Relaxed structures: LaFe2Si

The outermost plane of Fe on both faces of a (11-20) film of LaFe2Si was replaced by Mn, Ni or Os. The film has 16 atoms in its cell. They relaxed, at the in-plane lattice that an earlier step gave it.

A (11-20) film of LaFe2Si, about 8 Å thick (on the ordered crystal's own axes), spin-polarized, relaxed in PBEsol:
16
Lattice="6.8503 -0.0001 0 -2.0742 5.125 0 0 0 19.0669" pbc="T T F"
La 2.388 2.562 6.331
Si -1.037 2.562 6.481
Fe 4.322 0.761 6.6
Fe 0.454 4.364 6.6
La 0 0 8.391
Fe 4.787 1.923 8.529
Fe -0.011 3.202 8.529
Si 3.425 0 8.569
Fe 4.451 0.639 10.538
Si -1.037 2.562 10.498
Fe 0.325 4.486 10.538
La 2.388 2.562 10.676
Fe 4.916 1.801 12.467
Fe -0.14 3.324 12.467
Si 3.425 0 12.586
La 0 0 12.735

A (11-20) film of LaFe2Si, about 8 Å thick (on the ordered crystal's own axes), spin-polarized, relaxed in r2SCAN (doubtful):
16
Lattice="6.8503 -0.0001 0 -2.0742 5.125 0 0 0 19.0669" pbc="T T F"
La 2.388 2.562 6.271
Fe 4.433 0.65 6.473
Si -1.037 2.562 6.451
Fe 0.343 4.475 6.473
La 0 0 8.449
Si 3.425 0 8.533
Fe 4.772 1.922 8.488
Fe 0.004 3.203 8.488
Si -1.037 2.562 10.534
Fe 4.467 0.64 10.579
La 2.388 2.562 10.617
Fe 0.31 4.485 10.579
Si 3.425 0 12.615
Fe 4.805 1.912 12.594
Fe -0.029 3.213 12.594
La 0 0 12.796

A (11-20) film of LaFe2Si, about 8 Å thick (on the ordered crystal's own axes), with Mn for the outermost Fe, spin-polarized, relaxed in PBEsol:
16
Lattice="6.8503 -0.0001 0 -2.0742 5.125 0 0 0 19.4023" pbc="T T F"
La 2.388 2.562 6.615
Mn 4.443 0.646 6.673
Si -1.037 2.562 6.686
Mn 0.333 4.478 6.673
La 0 0 8.626
Si 3.425 0 8.713
Fe 4.806 1.892 8.695
Fe -0.03 3.233 8.695
Fe 4.432 0.671 10.707
Si -1.037 2.562 10.689
Fe 0.344 4.454 10.707
La 2.388 2.562 10.777
Si 3.425 0 12.717
Mn 4.795 1.916 12.729
Mn -0.019 3.209 12.729
La 0 0 12.787

A (11-20) film of LaFe2Si, about 8 Å thick (on the ordered crystal's own axes), with Mn for the outermost Fe, spin-polarized, relaxed in r2SCAN (doubtful):
16
Lattice="6.8503 -0.0001 0 -2.0742 5.125 0 0 0 19.4023" pbc="T T F"
Mn 4.681 0.486 6.354
Mn 0.096 4.639 6.354
La 2.388 2.562 6.645
Si -1.037 2.562 6.668
Si 3.425 0 8.612
Fe 4.796 1.885 8.666
Fe -0.02 3.24 8.666
La 0 0 8.755
La 2.388 2.562 10.647
Fe 4.443 0.678 10.737
Fe 0.334 4.447 10.737
Si -1.037 2.562 10.79
Si 3.425 0 12.735
La 0 0 12.757
Mn 4.558 2.076 13.048
Mn 0.218 3.049 13.048

A (11-20) film of LaFe2Si, about 8 Å thick (on the ordered crystal's own axes), with Ni for the outermost Fe, spin-polarized, relaxed in PBEsol:
16
Lattice="6.8503 -0.0001 0 -2.0742 5.125 0 0 0 19.4023" pbc="T T F"
La 2.388 2.562 6.613
Ni 4.385 0.753 6.718
Si -1.037 2.562 6.742
Ni 0.391 4.372 6.718
Si 3.425 0 8.637
La 0 0 8.651
Fe 4.792 1.97 8.763
Fe -0.016 3.155 8.763
Fe 4.446 0.593 10.639
Fe 0.33 4.532 10.639
Si -1.037 2.562 10.765
La 2.388 2.562 10.751
Si 3.425 0 12.66
Ni 4.854 1.809 12.684
Ni -0.078 3.315 12.684
La 0 0 12.789

A (11-20) film of LaFe2Si, about 8 Å thick (on the ordered crystal's own axes), with Ni for the outermost Fe, spin-polarized, relaxed in r2SCAN (doubtful):
16
Lattice="6.8503 -0.0001 0 -2.0742 5.125 0 0 0 19.4023" pbc="T T F"
La 2.388 2.562 6.426
Si -1.037 2.562 6.647
Ni 4.352 0.779 6.672
Ni 0.424 4.346 6.672
La 0 0 8.591
Si 3.425 0 8.617
Fe 4.769 1.983 8.725
Fe 0.007 3.142 8.725
Fe 4.469 0.58 10.677
Fe 0.307 4.545 10.677
Si -1.037 2.562 10.785
La 2.388 2.562 10.812
Ni 4.886 1.784 12.73
Ni -0.11 3.341 12.73
Si 3.425 0 12.756
La 0 0 12.977

A (11-20) film of LaFe2Si, about 8 Å thick (on the ordered crystal's own axes), with Os for the outermost Fe, spin-polarized, relaxed in PBEsol:
16
Lattice="6.8503 -0.0001 0 -2.0742 5.125 0 0 0 19.4023" pbc="T T F"
La 2.388 2.562 6.29
Si -1.037 2.562 6.416
Os 4.415 0.751 6.689
Os 0.361 4.374 6.689
La 0 0 8.44
Si 3.425 0 8.743
Fe 4.801 1.966 8.702
Fe -0.025 3.159 8.702
Fe 4.437 0.596 10.7
Si -1.037 2.562 10.659
Fe 0.339 4.528 10.7
La 2.388 2.562 10.962
Os 4.823 1.812 12.713
Os -0.047 3.313 12.713
Si 3.425 0 12.987
La 0 0 13.113

A (11-20) film of LaFe2Si, about 8 Å thick (on the ordered crystal's own axes), with Os for the outermost Fe, spin-polarized, relaxed in r2SCAN (doubtful):
16
Lattice="6.8503 -0.0001 0 -2.0742 5.125 0 0 0 19.4023" pbc="T T F"
La 2.388 2.562 5.983
Si -1.037 2.562 6.288
Os 4.367 0.821 6.623
Os 0.409 4.304 6.623
La 0 0 8.286
Si 3.425 0 8.701
Fe 4.757 2.018 8.69
Fe 0.019 3.107 8.69
Fe 4.481 0.545 10.712
Si -1.037 2.562 10.701
Fe 0.295 4.58 10.712
La 2.388 2.562 11.116
Os 4.871 1.741 12.779
Os -0.095 3.384 12.779
Si 3.425 0 13.114
La 0 0 13.42
